Relaxed structures: CaSnF6

In CaSnF6, every Ca atom was replaced by Mg, Zn or Cd. Each began in the structure of CaSnF6, and the atoms and the lattice relaxed within its symmetry.

CaSnF6 (Fm-3m), relaxed in PBEsol+D3(BJ)-ATM (our DFT code):
{"group": "Fm-3m", "cell": {"a": 8.396}, "sites": [["Ca", "4a", 0, 0, 0], ["F", "24e", 0, 0, 0.2651], ["Sn", "4b", 0, 0, 0.5]]}

CaSnF6 (Fm-3m), relaxed in MS1 (VASP):
{"group": "Fm-3m", "cell": {"a": 8.494}, "sites": [["Ca", "4a", 0, 0, 0], ["F", "24e", 0, 0, 0.2668], ["Sn", "4b", 0, 0, 0.5]]}

CaSnF6 (Fm-3m), relaxed in LAK (VASP):
{"group": "Fm-3m", "cell": {"a": 8.449}, "sites": [["Ca", "4a", 0, 0, 0], ["F", "24e", 0, 0, 0.2656], ["Sn", "4b", 0, 0, 0.5]]}

CaSnF6 (Fm-3m), relaxed in LDA (SIESTA):
{"group": "Fm-3m", "cell": {"a": 8.279}, "sites": [["Ca", "4a", 0, 0, 0], ["F", "24e", 0, 0, 0.2626], ["Sn", "4b", 0, 0, 0.5]]}

MgSnF6 (Fm-3m), relaxed in PBEsol+D3(BJ)-ATM (our DFT code):
{"group": "Fm-3m", "cell": {"a": 7.886}, "sites": [["F", "24e", 0, 0, 0.2504], ["Mg", "4a", 0, 0, 0], ["Sn", "4b", 0, 0, 0.5]]}

MgSnF6 (Fm-3m), relaxed in MS1 (VASP):
{"group": "Fm-3m", "cell": {"a": 7.909}, "sites": [["F", "24e", 0, 0, 0.2502], ["Mg", "4a", 0, 0, 0], ["Sn", "4b", 0, 0, 0.5]]}

MgSnF6 (Fm-3m), relaxed in LAK (VASP):
{"group": "Fm-3m", "cell": {"a": 7.865}, "sites": [["F", "24e", 0, 0, 0.2488], ["Mg", "4a", 0, 0, 0], ["Sn", "4b", 0, 0, 0.5]]}

ZnSnF6 (Fm-3m), unstable to distortion according to a learned potential, relaxed in PBEsol (VASP):
{"group": "Fm-3m", "cell": {"a": 7.982}, "sites": [["F", "24e", 0, 0, 0.252], ["Sn", "4b", 0, 0, 0.5], ["Zn", "4a", 0, 0, 0]]}

ZnSnF6 (Fm-3m), unstable to distortion according to a learned potential, relaxed in PBEsol+D3(BJ)-ATM (our DFT code):
{"group": "Fm-3m", "cell": {"a": 7.949}, "sites": [["F", "24e", 0, 0, 0.2519], ["Sn", "4b", 0, 0, 0.5], ["Zn", "4a", 0, 0, 0]]}

ZnSnF6 (Fm-3m), unstable to distortion according to a learned potential, relaxed in MS1 (VASP):
{"group": "Fm-3m", "cell": {"a": 8.014}, "sites": [["F", "24e", 0, 0, 0.2528], ["Sn", "4b", 0, 0, 0.5], ["Zn", "4a", 0, 0, 0]]}

ZnSnF6 (Fm-3m), unstable to distortion according to a learned potential, relaxed in LAK (VASP):
{"group": "Fm-3m", "cell": {"a": 7.981}, "sites": [["F", "24e", 0, 0, 0.2521], ["Sn", "4b", 0, 0, 0.5], ["Zn", "4a", 0, 0, 0]]}

ZnSnF6 (Fm-3m), unstable to distortion according to a learned potential, relaxed in LDA (SIESTA):
{"group": "Fm-3m", "cell": {"a": 7.856}, "sites": [["F", "24e", 0, 0, 0.2499], ["Sn", "4b", 0, 0, 0.5], ["Zn", "4a", 0, 0, 0]]}

CdSnF6 (Fm-3m), unstable to distortion according to a learned potential, relaxed in r2SCAN (our DFT code):
{"group": "Fm-3m", "cell": {"a": 8.36}, "sites": [["Cd", "4a", 0, 0, 0], ["F", "24e", 0, 0, 0.2646], ["Sn", "4b", 0, 0, 0.5]]}

CdSnF6 (Fm-3m), unstable to distortion according to a learned potential, relaxed in PBEsol (VASP):
{"group": "Fm-3m", "cell": {"a": 8.384}, "sites": [["Cd", "4a", 0, 0, 0], ["F", "24e", 0, 0, 0.2638], ["Sn", "4b", 0, 0, 0.5]]}

CdSnF6 (Fm-3m), unstable to distortion according to a learned potential, relaxed in PBEsol+D3(BJ)-ATM (our DFT code):
{"group": "Fm-3m", "cell": {"a": 8.342}, "sites": [["Cd", "4a", 0, 0, 0], ["F", "24e", 0, 0, 0.2635], ["Sn", "4b", 0, 0, 0.5]]}

CdSnF6 (Fm-3m), unstable to distortion according to a learned potential, relaxed in MS1 (VASP):
{"group": "Fm-3m", "cell": {"a": 8.426}, "sites": [["Cd", "4a", 0, 0, 0], ["F", "24e", 0, 0, 0.2649], ["Sn", "4b", 0, 0, 0.5]]}

CdSnF6 (Fm-3m), unstable to distortion according to a learned potential, relaxed in LAK (VASP):
{"group": "Fm-3m", "cell": {"a": 8.408}, "sites": [["Cd", "4a", 0, 0, 0], ["F", "24e", 0, 0, 0.2644], ["Sn", "4b", 0, 0, 0.5]]}

CdSnF6 (Fm-3m), unstable to distortion according to a learned potential, relaxed in LDA (SIESTA):
{"group": "Fm-3m", "cell": {"a": 8.233}, "sites": [["Cd", "4a", 0, 0, 0], ["F", "24e", 0, 0, 0.2614], ["Sn", "4b", 0, 0, 0.5]]}

CdSnF6 (Fm-3m), held on the lattice of CaSnF6, relaxed in r2SCAN (our DFT code):
{"group": "Fm-3m", "cell": {"a": 8.427}, "sites": [["Cd", "4a", 0, 0, 0], ["F", "24e", 0, 0, 0.2654], ["Sn", "4b", 0, 0, 0.5]]}

CdSnF6 (Fm-3m), held on the lattice of CaSnF6, relaxed in PBEsol (VASP):
{"group": "Fm-3m", "cell": {"a": 8.435}, "sites": [["Cd", "4a", 0, 0, 0], ["F", "24e", 0, 0, 0.2644], ["Sn", "4b", 0, 0, 0.5]]}

CdSnF6 (Fm-3m), held on the lattice of CaSnF6, relaxed in PBEsol+D3(BJ)-ATM (our DFT code):
{"group": "Fm-3m", "cell": {"a": 8.396}, "sites": [["Cd", "4a", 0, 0, 0], ["F", "24e", 0, 0, 0.2642], ["Sn", "4b", 0, 0, 0.5]]}

CdSnF6 (Fm-3m), held on the lattice of CaSnF6, relaxed in MS1 (VASP):
{"group": "Fm-3m", "cell": {"a": 8.494}, "sites": [["Cd", "4a", 0, 0, 0], ["F", "24e", 0, 0, 0.2658], ["Sn", "4b", 0, 0, 0.5]]}

CdSnF6 (Fm-3m), held on the lattice of CaSnF6, relaxed in LAK (VASP):
{"group": "Fm-3m", "cell": {"a": 8.45}, "sites": [["Cd", "4a", 0, 0, 0], ["F", "24e", 0, 0, 0.2649], ["Sn", "4b", 0, 0, 0.5]]}

CdSnF6 (Fm-3m), held on the lattice of CaSnF6, relaxed in LDA (SIESTA):
{"group": "Fm-3m", "cell": {"a": 8.279}, "sites": [["Cd", "4a", 0, 0, 0], ["F", "24e", 0, 0, 0.2619], ["Sn", "4b", 0, 0, 0.5]]}
